Relaxed structures: ZrTiGe2Si2

The amount of Hf in ZrTiGe2Si2 was varied, by putting it in place of one Ti atom (10-fold site) in cells of 36 and 24 atoms. In each cell the atoms and the lattice relaxed.

ZrTiGe2Si2 (P2), relaxed in PBE (GPAW):
{"group": "P2", "cell": {"a": 5.066, "b": 8.674, "c": 5.134, "beta": 119.44}, "sites": [["Ge", "1a", 0, 0.1632, 0], ["Ge", "1a", 0, 0.8387, 0], ["Ge", "1b", 0, 0.9234, 0.5], ["Ge", "1d", 0.5, 0.4036, 0.5], ["Si", "1b", 0, 0.5899, 0.5], ["Si", "1c", 0.5, 0.3344, 0], ["Si", "1c", 0.5, 0.6541, 0], ["Si", "1d", 0.5, 0.0888, 0.5], ["Ti", "1b", 0, 0.251, 0.5], ["Ti", "1c", 0.5, 0.0036, 0], ["Zr", "1a", 0, 0.4993, 0], ["Zr", "1d", 0.5, 0.7501, 0.5]]}

ZrTiGe2Si2 (P2), relaxed in PBEsol (CP2K):
{"group": "P2", "cell": {"a": 5.048, "b": 8.638, "c": 5.118, "beta": 119.39}, "sites": [["Ge", "1a", 0, 0.1644, 0], ["Ge", "1a", 0, 0.8374, 0], ["Ge", "1b", 0, 0.9246, 0.5], ["Ge", "1d", 0.5, 0.4048, 0.5], ["Si", "1b", 0, 0.5886, 0.5], ["Si", "1c", 0.5, 0.3332, 0], ["Si", "1c", 0.5, 0.6551, 0], ["Si", "1d", 0.5, 0.0873, 0.5], ["Ti", "1b", 0, 0.2516, 0.5], ["Ti", "1c", 0.5, 0.0036, 0], ["Zr", "1a", 0, 0.4996, 0], ["Zr", "1d", 0.5, 0.7498, 0.5]]}

Hf substituting for Ti (10-fold site) in ZrTiGe2Si2 (P2), 16.7% Hf, relaxed in PBE (GPAW):
36
Lattice="0 8.7125 0 -7.6206 0 4.4764 7.6243 0 4.4828" pbc="T T T"
Zr 0 4.349 0.002
Si 1.298 0.763 2.24
Hf -1.269 2.18 2.239
Ti 3.807 2.185 2.243
Ge 1.306 3.529 2.235
Si -1.269 5.171 2.239
Zr 1.275 6.534 2.24
Ge -1.269 7.988 2.239
Ge 3.817 8.036 2.25
Si 5.059 2.936 4.438
Ti -5.08 0.018 4.477
Ti 0.001 0.035 4.475
Ti 5.084 0.035 4.487
Ge -2.57 1.405 4.524
Ge 2.543 1.424 4.481
Si -5.08 2.913 4.477
Si 0.026 2.936 4.523
Zr -2.539 4.349 4.476
Zr 2.543 4.364 4.481
Si -5.08 5.7 4.477
Si 0.001 5.707 4.476
Si 5.084 5.707 4.485
Ge -7.616 7.304 4.477
Ge -2.544 7.304 4.478
Ge 2.543 7.314 4.481
Si -1.268 0.77 6.719
Si 3.788 0.763 6.721
Ti 1.279 2.185 6.718
Ge -1.268 3.523 6.719
Ge 3.779 3.529 6.727
Si -3.804 5.144 6.712
Si 1.269 5.144 6.725
Zr -1.268 6.535 6.719
Zr 3.81 6.534 6.721
Ge 1.268 8.036 6.711
Ge 0.034 1.405 8.914

Hf substituting for Ti (10-fold site) in ZrTiGe2Si2 (P2), 16.7% Hf, relaxed in r2SCAN (VASP):
36
Lattice="0 8.6995 0 -7.5966 0 4.4554 7.5975 0 4.457" pbc="T T T"
Zr 0 4.34 0.002
Si 1.295 0.779 2.229
Hf -1.266 2.172 2.228
Ti 3.794 2.177 2.23
Ge 1.301 3.505 2.223
Si -1.266 5.17 2.228
Zr 1.27 6.526 2.228
Ge -1.266 7.976 2.228
Ge 3.803 8.022 2.237
Si 5.042 2.943 4.415
Ti -5.064 0.021 4.456
Ti -0.001 0.037 4.452
Ti 5.066 0.037 4.461
Ge -2.562 1.395 4.498
Ge 2.533 1.414 4.456
Si -5.064 2.922 4.456
Si 0.023 2.943 4.498
Zr -2.531 4.34 4.454
Zr 2.533 4.356 4.456
Si -5.064 5.675 4.456
Si 0 5.681 4.453
Si 5.066 5.681 4.46
Ge -7.592 7.306 4.456
Ge -2.536 7.306 4.456
Ge 2.533 7.315 4.456
Si -1.266 0.784 6.684
Si 3.771 0.779 6.684
Ti 1.272 2.177 6.683
Ge -1.266 3.501 6.684
Ge 3.765 3.505 6.69
Si -3.794 5.142 6.678
Si 1.263 5.142 6.691
Zr -1.266 6.527 6.684
Zr 3.795 6.526 6.685
Ge 1.262 8.022 6.675
Ge 0.031 1.395 8.87

Hf substituting for Ti (10-fold site) in ZrTiGe2Si2 (P2), 16.7% Hf, relaxed in PBEsol (CP2K):
36
Lattice="0 8.673 0 -7.5897 0 4.4609 7.5971 0 4.4736" pbc="T T T"
Zr 0 4.33 0.003
Si 1.291 0.747 2.234
Hf -1.264 2.177 2.233
Ti 3.793 2.181 2.239
Ge 1.303 3.525 2.229
Si -1.264 5.136 2.233
Zr 1.272 6.504 2.234
Ge -1.264 7.962 2.233
Ge 3.803 8.01 2.246
Si 5.042 2.911 4.43
Ti -5.059 0.018 4.463
Ti 0.003 0.035 4.462
Ti 5.067 0.035 4.476
Ge -2.557 1.409 4.511
Ge 2.535 1.428 4.469
Si -5.059 2.888 4.463
Si 0.027 2.911 4.509
Zr -2.527 4.33 4.463
Zr 2.535 4.346 4.469
Si -5.059 5.683 4.463
Si 0.003 5.689 4.464
Si 5.067 5.689 4.475
Ge -7.585 7.261 4.461
Ge -2.532 7.261 4.465
Ge 2.535 7.269 4.469
Si 3.779 0.747 6.705
Si -1.26 0.753 6.7
Ti 1.277 2.181 6.7
Ge -1.26 3.517 6.7
Ge 3.767 3.525 6.71
Si -3.786 5.109 6.692
Si 1.266 5.109 6.707
Zr -1.26 6.505 6.7
Zr 3.798 6.504 6.704
Ge 1.267 8.01 6.693
Ge 0.037 1.409 8.889

Hf substituting for Ti (10-fold site) in ZrTiGe2Si2 (P2), 25% Hf, relaxed in PBE (GPAW):
24
Lattice="2.5491 0 4.4775 0 8.7324 0 -7.6496 0 4.4787" pbc="T T T"
Hf -1.275 2.179 2.239
Si -1.275 5.183 2.239
Zr -3.825 6.551 2.24
Zr 1.275 6.551 2.238
Ge -1.275 8.011 2.239
Ti -5.1 0.01 4.478
Ti -0.001 0.043 4.478
Ge -2.583 1.412 4.526
Si -5.1 2.901 4.478
Si -0.001 2.98 4.478
Zr -7.643 4.364 4.481
Zr -2.557 4.364 4.476
Si -5.1 5.729 4.478
Si -0.001 5.719 4.478
Ge -7.649 7.321 4.478
Ge -2.551 7.321 4.479
Si -6.352 0.759 6.706
Si -1.299 0.759 6.728
Ti -3.825 2.198 6.717
Ge -6.338 3.543 6.708
Ge -1.313 3.543 6.726
Si -3.825 5.151 6.717
Ge -3.825 8.052 6.717
Ge -5.068 1.412 8.909

Hf substituting for Ti (10-fold site) in ZrTiGe2Si2 (P2), 25% Hf, relaxed in r2SCAN (VASP):
24
Lattice="2.5393 0 4.4532 0 8.7161 0 -7.626 0 4.4576" pbc="T T T"
Ge 0.001 7.318 -0.001
Hf -1.272 2.171 2.228
Si -1.272 5.181 2.228
Zr -3.813 6.54 2.229
Zr 1.27 6.54 2.226
Ge -1.272 7.996 2.228
Ti -5.085 0.011 4.457
Ti -0.002 0.046 4.454
Ge -2.579 1.402 4.498
Si -5.085 2.908 4.457
Si -0.002 2.983 4.454
Zr -7.62 4.354 4.46
Zr -2.549 4.354 4.453
Si -5.085 5.705 4.457
Si -0.002 5.691 4.454
Ge -2.544 7.318 4.456
Si -6.328 0.774 6.676
Si -1.302 0.774 6.69
Ti -3.815 2.19 6.683
Ge -6.321 3.519 6.675
Ge -1.309 3.519 6.691
Si -3.815 5.146 6.683
Ge -3.815 8.035 6.683
Ge -5.051 1.402 8.869

Hf substituting for Ti (10-fold site) in ZrTiGe2Si2 (P2), 25% Hf, relaxed in PBEsol (CP2K):
24
Lattice="2.54 0 4.4653 0 8.6923 0 -7.6176 0 4.4638" pbc="T T T"
Ge 0 7.276 0
Si -3.825 0.743 2.245
Hf -1.269 2.176 2.232
Si -1.269 5.147 2.232
Zr -3.81 6.519 2.232
Ge -1.269 7.984 2.232
Ti -5.078 0.011 4.464
Ti 0.001 0.044 4.465
Ge -2.567 1.416 4.514
Si -5.078 2.877 4.464
Si 0.001 2.953 4.465
Zr -7.611 4.346 4.467
Zr -2.545 4.346 4.461
Si -5.078 5.711 4.464
Si 0.001 5.702 4.465
Ge -2.539 7.276 4.465
Si -6.331 0.743 6.683
Ti -3.808 2.192 6.697
Ge -6.31 3.537 6.687
Ge -1.307 3.537 6.706
Si -3.808 5.118 6.697
Zr -6.347 6.519 6.696
Ge -3.808 8.026 6.697
Ge -5.05 1.416 8.879
